Relaxed structures from a DFT study of S on O's site in HfO2 (Pca21)

They can include metastable forms and reference structures, such as a clean host or a free molecule. Learned potentials proposed many of the starting structures, and made any amorphous part.

A periodic cell (Hf32O63S), relaxed in DD-RSH-CAM:
96
Lattice="10.4923 0 0 5.2462 -10.0601 0 5.2462 0 -10.1175" pbc="T T T"
Hf 13.263 -6.239 -10.093
Hf 18.505 -6.206 -10.098
O 14.581 -9.915 -8.855
O 19.737 -9.922 -8.943
O 17.097 -5.198 -8.859
O 9.199 -4.725 -8.864
O 6.698 -0.217 -8.909
O 11.916 -0.182 -8.863
O 11.865 -5.208 -8.832
O 14.497 -4.863 -8.843
O 16.439 -7.899 -8.313
O 13.836 -7.248 -8.314
O 8.472 -7.067 -8.254
O 11.203 -2.877 -8.314
O 5.93 -2.835 -8.321
O 13.83 -2.179 -8.322
O 8.577 -2.136 -8.267
S 10.974 -8.05 -8.006
Hf 13.135 -8.999 -7.558
Hf 18.206 -8.851 -7.602
Hf 15.569 -6.205 -7.576
Hf 7.624 -3.802 -7.589
Hf 12.965 -3.844 -7.572
Hf 10.382 -1.204 -7.568
Hf 5.098 -1.119 -7.608
Hf 10.207 -5.892 -7.497
O 9.111 -9.859 -6.356
O 14.425 -9.914 -6.292
O 6.434 -5.2 -6.319
O 11.691 -5.155 -6.286
O 14.314 -4.859 -6.315
O 9.019 -4.746 -6.271
O 6.558 -0.263 -6.329
O 11.755 -0.165 -6.347
O 7.183 -7.886 -5.775
O 15.056 -7.209 -5.781
O 7.15 -2.866 -5.76
O 12.412 -2.826 -5.786
O 4.547 -2.165 -5.811
O 9.813 -2.167 -5.753
O 12.527 -7.961 -5.661
O 9.792 -7.068 -5.638
Hf 10.706 -8.833 -5.137
Hf 13.319 -1.154 -5.076
Hf 15.941 -8.891 -5.048
Hf 8.022 -6.2 -5.016
Hf 13.299 -6.217 -5.026
Hf 5.406 -3.843 -5.041
Hf 10.68 -3.821 -4.986
Hf 8.043 -1.192 -5.045
O 9.3 -9.852 -3.83
O 14.527 -9.88 -3.806
O 6.649 -5.207 -3.774
O 11.928 -5.206 -3.774
O 14.54 -4.855 -3.781
O 9.285 -4.835 -3.759
O 6.65 -0.182 -3.809
O 11.918 -0.184 -3.825
O 11.193 -7.888 -3.257
O 3.347 -2.172 -3.27
O 8.582 -2.195 -3.257
O 5.956 -7.906 -3.238
O 8.545 -7.18 -3.204
O 13.836 -7.198 -3.234
O 5.962 -2.851 -3.247
O 11.229 -2.86 -3.228
Hf 12.928 -8.882 -2.561
Hf 5.083 -1.156 -2.554
Hf 10.313 -1.191 -2.56
Hf 7.724 -8.899 -2.542
Hf 5.077 -6.219 -2.507
Hf 10.315 -6.216 -2.519
Hf 7.7 -3.87 -2.511
Hf 12.972 -3.858 -2.505
O 9.089 -9.884 -1.273
O 14.319 -9.903 -1.322
O 11.692 -5.215 -1.262
O 3.841 -4.869 -1.255
O 1.236 -0.241 -1.33
O 6.463 -0.187 -1.279
O 6.456 -5.234 -1.25
O 9.064 -4.866 -1.24
O 9.78 -2.179 -0.75
O 7.134 -7.919 -0.73
O 12.401 -7.89 -0.729
O 4.509 -7.235 -0.726
O 9.768 -7.216 -0.718
O 1.923 -2.885 -0.7
O 7.156 -2.879 -0.721
O 4.545 -2.186 -0.744
Hf 5.381 -8.976 -0.154
Hf 10.677 -8.89 -0.005
Hf 5.423 -3.855 -0.016
Hf 10.634 -3.868 0.001
Hf 2.811 -1.204 -0.006
Hf 8.03 -1.186 -0.006

A periodic cell (Hf32O63S, charge -1, net moment 1 μB), relaxed in DD-RSH-CAM:
96
Lattice="10.4923 0 0 5.2462 -10.0601 0 5.2462 0 -10.1175" pbc="T T T"
Hf 15.927 -8.875 -10.116
Hf 13.262 -6.231 -10.091
Hf 18.513 -6.195 -10.089
Hf 15.868 -3.871 -10.106
Hf 13.254 -1.208 -10.093
O 14.584 -9.912 -8.854
O 19.75 -9.931 -8.933
O 17.102 -5.187 -8.853
O 14.493 -4.878 -8.853
O 9.204 -4.689 -8.871
O 6.696 -0.214 -8.908
O 11.938 -0.122 -8.861
O 11.858 -5.18 -8.839
O 11.269 -2.725 -8.498
O 16.44 -7.879 -8.306
O 13.831 -7.249 -8.31
O 8.472 -7.048 -8.254
O 5.939 -2.838 -8.316
O 13.837 -2.197 -8.315
O 8.575 -2.13 -8.274
S 10.975 -8.018 -8.004
Hf 13.125 -8.995 -7.552
Hf 18.221 -8.825 -7.6
Hf 15.562 -6.187 -7.577
Hf 7.64 -3.805 -7.585
Hf 10.381 -1.199 -7.573
Hf 5.09 -1.133 -7.604
Hf 10.244 -5.829 -7.467
Hf 12.887 -3.851 -7.539
O 9.111 -9.858 -6.355
O 14.427 -9.905 -6.292
O 6.439 -5.207 -6.32
O 14.343 -4.843 -6.318
O 6.555 -0.274 -6.336
O 11.755 -0.172 -6.347
O 11.809 -5.347 -6.198
O 8.988 -4.777 -6.234
O 7.182 -7.899 -5.769
O 15.064 -7.212 -5.782
O 7.146 -2.868 -5.762
O 12.408 -2.835 -5.792
O 4.546 -2.157 -5.801
O 9.799 -2.164 -5.776
O 12.552 -8.011 -5.631
O 9.79 -7.085 -5.608
Hf 10.714 -8.833 -5.132
Hf 5.399 -3.852 -5.055
Hf 10.69 -3.866 -5.058
Hf 8.05 -1.195 -5.052
Hf 13.315 -1.151 -5.078
Hf 15.938 -8.9 -5.048
Hf 8.018 -6.216 -5.005
Hf 13.316 -6.229 -5.02
O 9.295 -9.854 -3.83
O 14.53 -9.887 -3.799
O 6.636 -5.216 -3.779
O 14.535 -4.859 -3.78
O 9.28 -4.842 -3.762
O 6.65 -0.193 -3.804
O 11.919 -0.181 -3.825
O 11.924 -5.216 -3.74
O 5.954 -2.857 -3.261
O 11.231 -2.847 -3.258
O 3.342 -2.173 -3.283
O 8.579 -2.197 -3.268
O 5.955 -7.905 -3.239
O 11.188 -7.897 -3.241
O 8.54 -7.181 -3.183
O 13.839 -7.214 -3.208
Hf 5.081 -1.16 -2.561
Hf 10.309 -1.21 -2.557
Hf 7.719 -8.899 -2.536
Hf 12.924 -8.894 -2.55
Hf 5.07 -6.22 -2.503
Hf 10.319 -6.206 -2.523
Hf 7.702 -3.877 -2.536
Hf 12.95 -3.851 -2.511
O 9.081 -9.879 -1.271
O 14.302 -9.913 -1.304
O 6.458 -5.239 -1.254
O 3.833 -4.871 -1.263
O 1.227 -0.239 -1.328
O 6.445 -0.184 -1.27
O 11.681 -5.208 -1.246
O 9.058 -4.863 -1.245
O 7.16 -2.868 -0.786
O 4.52 -2.189 -0.782
O 7.133 -7.922 -0.723
O 12.403 -7.879 -0.724
O 4.514 -7.235 -0.717
O 9.767 -7.206 -0.71
O 1.909 -2.874 -0.706
O 9.774 -2.183 -0.745
Hf 5.375 -8.979 -0.142
Hf 5.428 -3.835 -0.04
Hf 2.807 -1.201 -0.009

A periodic cell (Hf32O63S, charge -2), relaxed in DD-RSH-CAM:
96
Lattice="10.4923 0 0 5.2462 -10.0601 0 5.2462 0 -10.1175" pbc="T T T"
Hf 15.921 -8.884 -10.07
Hf 13.272 -6.238 -10.106
Hf 18.514 -6.19 -10.106
Hf 15.864 -3.877 -10.113
Hf 8.071 -1.204 -10.116
Hf 13.172 -1.3 -9.975
O 19.785 -9.962 -8.914
O 17.102 -5.191 -8.865
O 11.841 -5.136 -8.863
O 14.496 -4.897 -8.888
O 9.203 -4.673 -8.914
O 6.724 -0.22 -8.889
O 12.01 -0.005 -8.869
O 14.615 -9.971 -8.836
O 11.503 -2.486 -8.794
O 16.443 -7.843 -8.289
O 13.841 -7.27 -8.333
O 8.487 -7.028 -8.267
O 5.956 -2.841 -8.318
O 8.614 -2.172 -8.252
O 13.88 -2.2 -8.227
S 11.008 -7.978 -8.021
Hf 13.147 -9.02 -7.557
Hf 18.241 -8.801 -7.596
Hf 15.544 -6.174 -7.586
Hf 7.633 -3.831 -7.591
Hf 5.108 -1.137 -7.59
Hf 10.257 -5.768 -7.49
Hf 12.785 -3.817 -7.499
Hf 10.39 -1.396 -7.466
O 14.434 -9.928 -6.282
O 9.131 -9.833 -6.345
O 6.431 -5.209 -6.336
O 14.33 -4.83 -6.333
O 6.562 -0.26 -6.325
O 11.768 -0.202 -6.348
O 11.832 -5.378 -6.211
O 8.966 -4.796 -6.241
O 7.175 -7.912 -5.76
O 15.061 -7.216 -5.783
O 7.151 -2.867 -5.772
O 4.569 -2.126 -5.768
O 12.443 -2.819 -5.715
O 12.562 -8.019 -5.632
O 9.79 -7.085 -5.61
O 9.783 -2.119 -5.628
Hf 15.932 -8.928 -5.058
Hf 10.721 -8.815 -5.129
Hf 10.696 -3.86 -5.104
Hf 5.385 -3.849 -5.073
Hf 13.33 -1.117 -5.063
Hf 8.014 -6.23 -5.013
Hf 13.321 -6.233 -5.024
Hf 8.023 -1.18 -5.021
O 14.518 -9.878 -3.776
O 9.296 -9.842 -3.815
O 6.617 -5.231 -3.807
O 11.92 -5.205 -3.757
O 14.528 -4.86 -3.795
O 9.276 -4.849 -3.79
O 6.641 -0.186 -3.779
O 11.913 -0.177 -3.817
O 5.937 -2.861 -3.293
O 3.33 -2.158 -3.271
O 8.553 -2.192 -3.251
O 5.944 -7.91 -3.247
O 11.187 -7.886 -3.249
O 8.53 -7.182 -3.184
O 13.824 -7.217 -3.202
O 11.208 -2.852 -3.221
Hf 7.702 -3.895 -2.585
Hf 5.079 -1.163 -2.556
Hf 7.702 -8.899 -2.524
Hf 12.918 -8.901 -2.508
Hf 5.057 -6.232 -2.52
Hf 10.317 -6.203 -2.536
Hf 12.935 -3.835 -2.519
Hf 10.268 -1.222 -2.523
O 9.053 -9.888 -1.259
O 14.268 -9.928 -1.273
O 6.457 -5.257 -1.276
O 11.678 -5.206 -1.259
O 3.834 -4.877 -1.288
O 9.055 -4.871 -1.274
O 1.205 -0.247 -1.313
O 6.397 -0.18 -1.246
O 7.161 -2.879 -0.905
O 4.498 -2.213 -0.814
O 7.121 -7.926 -0.728
O 12.386 -7.861 -0.727
O 4.503 -7.249 -0.731
O 9.76 -7.213 -0.721
O 1.91 -2.878 -0.695
O 9.75 -2.195 -0.704
Hf 5.35 -8.996 -0.131
Hf 5.454 -3.833 -0.089

A periodic cell (Hf32O63S, charge -3, net moment 1 μB), relaxed in DD-RSH-CAM:
96
Lattice="10.4923 0 0 5.2462 -10.0601 0 5.2462 0 -10.1175" pbc="T T T"
Hf 15.924 -8.883 -10.066
Hf 13.26 -6.24 -10.096
Hf 18.559 -6.196 -10.078
Hf 15.875 -3.885 -10.111
Hf 8.081 -1.213 -10.102
Hf 13.167 -1.311 -9.971
O 17.272 -10.051 -8.886
O 19.794 -9.971 -8.916
O 17.088 -5.207 -8.87
O 11.876 -5.09 -8.876
O 14.501 -4.895 -8.888
O 9.138 -4.556 -8.913
O 6.717 -0.223 -8.893
O 14.61 -9.958 -8.841
O 11.51 -2.47 -8.794
O 16.431 -7.856 -8.28
O 13.842 -7.262 -8.325
O 8.453 -7.03 -8.253
O 5.951 -2.845 -8.317
O 13.888 -2.192 -8.223
O 8.588 -2.129 -8.21
S 11.013 -7.94 -8.054
Hf 13.13 -9.015 -7.56
Hf 18.243 -8.802 -7.596
Hf 15.551 -6.171 -7.595
Hf 7.639 -3.851 -7.581
Hf 5.118 -1.137 -7.591
Hf 10.243 -5.744 -7.504
Hf 12.794 -3.811 -7.5
Hf 10.379 -1.421 -7.444
O 11.771 -0.197 -6.356
O 14.432 -9.924 -6.282
O 9.137 -9.825 -6.346
O 6.432 -5.216 -6.336
O 14.364 -4.809 -6.335
O 6.562 -0.255 -6.323
O 11.904 -5.365 -6.248
O 8.924 -4.736 -6.193
O 7.176 -7.913 -5.757
O 15.067 -7.214 -5.784
O 7.13 -2.847 -5.757
O 4.566 -2.119 -5.763
O 12.435 -2.804 -5.72
O 12.562 -8.016 -5.639
O 9.793 -7.073 -5.604
O 9.796 -2.116 -5.603
Hf 15.932 -8.931 -5.066
Hf 10.723 -8.806 -5.13
Hf 10.69 -3.91 -5.144
Hf 5.392 -3.844 -5.076
Hf 13.328 -1.118 -5.068
Hf 8.019 -6.225 -5.016
Hf 13.332 -6.224 -5.044
Hf 8.027 -1.18 -5.021
O 14.523 -9.881 -3.773
O 9.298 -9.845 -3.814
O 6.616 -5.231 -3.809
O 11.916 -5.224 -3.768
O 9.278 -4.863 -3.77
O 14.523 -4.859 -3.8
O 6.645 -0.185 -3.776
O 11.911 -0.183 -3.821
O 5.948 -7.916 -3.256
O 5.929 -2.867 -3.281
O 3.324 -2.16 -3.269
O 11.183 -7.894 -3.244
O 8.53 -7.189 -3.182
O 13.821 -7.223 -3.22
O 11.203 -2.874 -3.213
O 8.544 -2.195 -3.245
Hf 7.701 -3.903 -2.58
Hf 7.703 -8.905 -2.527
Hf 12.923 -8.897 -2.498
Hf 5.051 -6.241 -2.532
Hf 10.319 -6.208 -2.525
Hf 12.926 -3.846 -2.523
Hf 5.076 -1.168 -2.55
Hf 10.269 -1.241 -2.529
O 9.051 -9.896 -1.26
O 14.262 -9.95 -1.275
O 6.456 -5.279 -1.281
O 11.684 -5.204 -1.266
O 3.849 -4.89 -1.292
O 9.05 -4.878 -1.265
O 1.204 -0.258 -1.319
O 6.392 -0.18 -1.249
O 7.158 -2.888 -0.904
O 4.492 -7.296 -0.782
O 4.502 -2.216 -0.804
O 7.127 -7.937 -0.735
O 12.385 -7.851 -0.729
O 9.757 -7.214 -0.713
O 1.917 -2.88 -0.694
O 9.75 -2.206 -0.703
Hf 5.351 -9.01 -0.131
Hf 5.45 -3.862 -0.079

A periodic cell (Hf32O63S, charge -4), relaxed in DD-RSH-CAM:
96
Lattice="10.4923 0 0 5.2462 -10.0601 0 5.2462 0 -10.1175" pbc="T T T"
Hf 15.903 -8.891 -10.104
Hf 13.291 -6.193 -10.09
Hf 18.501 -6.168 -10.1
Hf 15.881 -3.858 -10.114
Hf 8.09 -1.203 -10.113
Hf 13.177 -1.314 -9.987
O 14.605 -9.971 -8.85
O 19.772 -9.982 -8.948
O 14.494 -4.879 -8.877
O 9.195 -4.669 -8.89
O 6.736 -0.22 -8.859
O 11.989 -0.024 -8.91
O 17.092 -5.191 -8.84
O 11.82 -5.14 -8.84
O 11.47 -2.518 -8.783
O 16.428 -7.85 -8.337
O 13.815 -7.249 -8.324
O 8.472 -7.018 -8.281
O 5.945 -2.842 -8.305
O 8.598 -2.187 -8.215
O 13.855 -2.206 -8.217
S 10.966 -7.984 -8.017
Hf 18.271 -8.819 -7.688
Hf 13.124 -9 -7.566
Hf 15.54 -6.18 -7.599
Hf 5.103 -1.127 -7.607
Hf 7.617 -3.848 -7.545
Hf 12.759 -3.822 -7.479
Hf 10.365 -1.43 -7.464
Hf 10.211 -5.784 -7.445
O 9.117 -9.847 -6.384
O 11.77 -0.238 -6.372
O 14.423 -9.947 -6.321
O 6.364 -5.207 -6.311
O 14.294 -4.839 -6.328
O 6.545 -0.256 -6.321
O 11.803 -5.389 -6.181
O 8.905 -4.845 -6.195
O 17.682 -7.933 -5.944
O 15.013 -7.256 -5.87
O 7.141 -2.846 -5.77
O 4.552 -2.133 -5.776
O 12.432 -2.83 -5.696
O 12.554 -8.017 -5.625
O 9.746 -7.106 -5.552
O 9.777 -2.125 -5.614
Hf 15.962 -8.916 -5.158
Hf 10.705 -8.82 -5.133
Hf 10.679 -3.868 -5.066
Hf 13.338 -1.112 -5.071
Hf 13.335 -6.229 -5.019
Hf 5.38 -3.85 -5.024
Hf 8.02 -1.163 -5.03
Hf 7.91 -6.358 -4.886
O 9.315 -9.88 -3.883
O 14.511 -9.824 -3.832
O 6.7 -5.073 -3.812
O 9.315 -4.863 -3.758
O 14.561 -4.911 -3.789
O 6.649 -0.176 -3.786
O 11.858 -0.142 -3.821
O 6.227 -7.553 -3.74
O 11.947 -5.203 -3.741
O 5.946 -2.799 -3.279
O 3.325 -2.167 -3.284
O 8.581 -2.147 -3.256
O 11.208 -7.89 -3.242
O 13.866 -7.251 -3.201
O 11.216 -2.829 -3.192
O 8.562 -7.189 -3.079
Hf 7.75 -3.848 -2.585
Hf 5.053 -1.12 -2.569
Hf 12.935 -8.924 -2.516
Hf 10.329 -6.215 -2.518
Hf 12.947 -3.835 -2.507
Hf 10.303 -1.107 -2.53
Hf 7.48 -8.846 -2.434
Hf 5.086 -6.416 -2.428
O 14.217 -10.001 -1.27
O 9.058 -9.859 -1.283
O 6.486 -5.293 -1.27
O 11.693 -5.214 -1.251
O 3.86 -4.876 -1.289
O 9.081 -4.844 -1.261
O 6.393 -0.186 -1.27
O 1.32 -0.422 -1.226
O 7.16 -2.906 -0.882
O 4.505 -2.213 -0.817
O 12.401 -7.869 -0.738
O 9.794 -7.168 -0.674
O 9.761 -2.201 -0.692
O 7.18 -7.919 -0.61
O 4.477 -7.184 -0.613
O 1.958 -2.942 -0.646
Hf 5.382 -8.99 -0.21
Hf 5.444 -3.866 -0.106

A periodic cell (Hf32O63S, charge +3, atomic moments summing to 0.8 μB), relaxed in r2SCAN:
96
Lattice="10.4923 0 0 5.2462 -10.0601 0 5.2462 0 -10.1175" pbc="T T T"
Hf 15.896 -3.885 -10.1
O 19.813 -9.816 -8.858
O 11.856 -5.173 -8.892
O 9.171 -4.638 -8.863
O 6.626 -0.246 -8.919
O 11.958 -0.162 -8.851
O 14.614 -9.893 -8.835
O 17.164 -5.214 -8.823
O 14.499 -5.042 -8.839
O 13.166 -7.402 -8.382
O 16.41 -7.842 -8.333
O 8.697 -7.152 -8.305
O 5.889 -2.89 -8.28
O 11.189 -2.88 -8.315
O 13.816 -2.195 -8.336
O 8.516 -2.016 -8.182
S 11.568 -7.627 -8.138
Hf 18.202 -8.848 -7.588
Hf 12.95 -3.863 -7.576
Hf 7.628 -3.742 -7.572
Hf 5.03 -1.183 -7.6
Hf 13.1 -9.379 -7.504
Hf 15.692 -6.138 -7.501
Hf 10.107 -5.803 -7.48
Hf 10.43 -1.223 -7.539
O 9.104 -9.836 -6.342
O 6.453 -5.17 -6.292
O 11.693 -5.174 -6.302
O 14.323 -4.847 -6.319
O 6.484 -0.293 -6.327
O 11.753 -0.15 -6.332
O 14.43 -9.977 -6.208
O 8.996 -4.725 -6.233
O 12.421 -7.951 -5.91
O 14.985 -7.258 -5.876
O 7.145 -7.828 -5.822
O 9.788 -7.154 -5.782
O 12.418 -2.825 -5.806
O 4.531 -2.161 -5.793
O 7.146 -2.855 -5.724
O 9.833 -2.196 -5.732
Hf 10.647 -8.879 -5.07
Hf 13.301 -6.196 -5.058
Hf 13.307 -1.165 -5.056
Hf 15.94 -8.882 -5.034
Hf 8.041 -6.213 -4.986
Hf 5.401 -3.816 -5.014
Hf 10.708 -3.825 -4.965
Hf 8.072 -1.254 -4.958
O 9.303 -9.862 -3.802
O 14.553 -9.881 -3.759
O 6.661 -5.212 -3.785
O 11.951 -5.222 -3.769
O 9.319 -4.86 -3.759
O 14.535 -4.871 -3.797
O 6.672 -0.17 -3.811
O 11.926 -0.187 -3.812
O 5.985 -7.88 -3.282
O 11.228 -7.867 -3.31
O 13.854 -7.245 -3.325
O 3.352 -2.181 -3.251
O 8.594 -7.203 -3.224
O 11.247 -2.866 -3.213
O 5.97 -2.84 -3.235
O 8.612 -2.203 -3.218
Hf 7.723 -8.9 -2.537
Hf 12.952 -8.889 -2.548
Hf 5.074 -6.233 -2.538
Hf 10.356 -6.214 -2.511
Hf 7.701 -3.868 -2.534
Hf 12.979 -3.861 -2.499
Hf 5.086 -1.157 -2.528
Hf 10.345 -1.199 -2.536
O 9.092 -9.867 -1.258
O 14.334 -9.897 -1.284
O 6.473 -5.23 -1.293
O 3.86 -4.875 -1.26
O 9.094 -4.809 -1.262
O 1.248 -0.236 -1.32
O 6.476 -0.191 -1.275
O 11.706 -5.225 -1.242
O 7.094 -7.892 -0.769
O 12.398 -7.86 -0.752
O 4.519 -7.247 -0.747
O 9.73 -7.217 -0.695
O 1.93 -2.893 -0.667
O 7.162 -2.863 -0.727
O 4.538 -2.171 -0.72
O 9.811 -2.17 -0.696
Hf 5.374 -9.004 -0.166
Hf 7.991 -6.159 -0.131
Hf 10.694 -8.883 -0.015
Hf 13.284 -6.193 0
Hf 5.428 -3.843 -0.038
Hf 2.818 -1.205 -0.029
Hf 8.04 -1.192 -0.01
